Computed properties of Ag4Ga4SeSTe6 (Pm)

This crystal was derived from In2Ga2SeTe3 (R3m; itself made from InTe by substitution) by replacing 50% of the Se by S in an ordered pattern, then replacing In by Ag.

How was it computed?
The geometry is from PBEsol (GPAW, 550 eV cutoff) under symmetry constraints. Values from the machine-learned potential PET-MAD-S 1.6 follow a separate relaxation.

Computing times, on virtual CPUs of a shared Intel Xeon server
Method | k-points | One run
PBEsol (GPAW) | 8×5×2 | 2.2 min on 8 CPUs
r2SCAN (VASP) | 8×5×2 | not given
PET-MAD-S 1.6 | n/a | under 1 s on 1 CPU
One run is the wall time to compute the 16-atom cell from scratch, at fixed geometry with those k-points, plus any analysis of its bands, orbitals and charges, which differs between methods.

The formation energy's elemental references include the S8 molecule. The density of states is a broadened average over interpolated bands, and can be 20% or more from the value at the Fermi level itself.

What does the calculation predict?
Property | PBEsol | PET-MAD-S 1.6
Formation energy (eV/atom) | −0.159 | −0.192
Volume per atom (Å³) | 22.46 | 24.16
Density of states within 0.4 eV of E_F (states/eV per atom) | 0.44 | n/a

It has no band gap in PBEsol, and the states at the Fermi level are mainly Te p and Ag d.

What is known of its stability?
At 0 K, PET-MAD-S 1.6 finds it unstable, with imaginary vibration at the zone centre (down to 35i cm⁻¹).

Where are the atoms?
The crystal is monoclinic (Pm). Its primitive cell in extended XYZ format, in Å:
16
Lattice="-3.9605 0 0 0 -6.8505 -0.003 0 2.304 13.2448" pbc="T T T"
Ga 0 -2.212 6.378
Ga -1.98 -5.738 6.386
Ga 0 0.022 9.869
Ga -1.98 -3.42 9.881
S 0 0.024 5.11
Se -1.98 -3.408 5.025
Ag 0 -0.035 0.033
Ag -1.98 -3.397 0.074
Ag -1.98 -1.061 3.523
Ag 0 -4.635 3.465
Te -1.98 -5.715 1.713
Te 0 -2.268 1.813
Te -1.98 -1.136 8.178
Te 0 -4.548 8.186
Te 0 -2.279 11.531
Te -1.98 1.13 11.524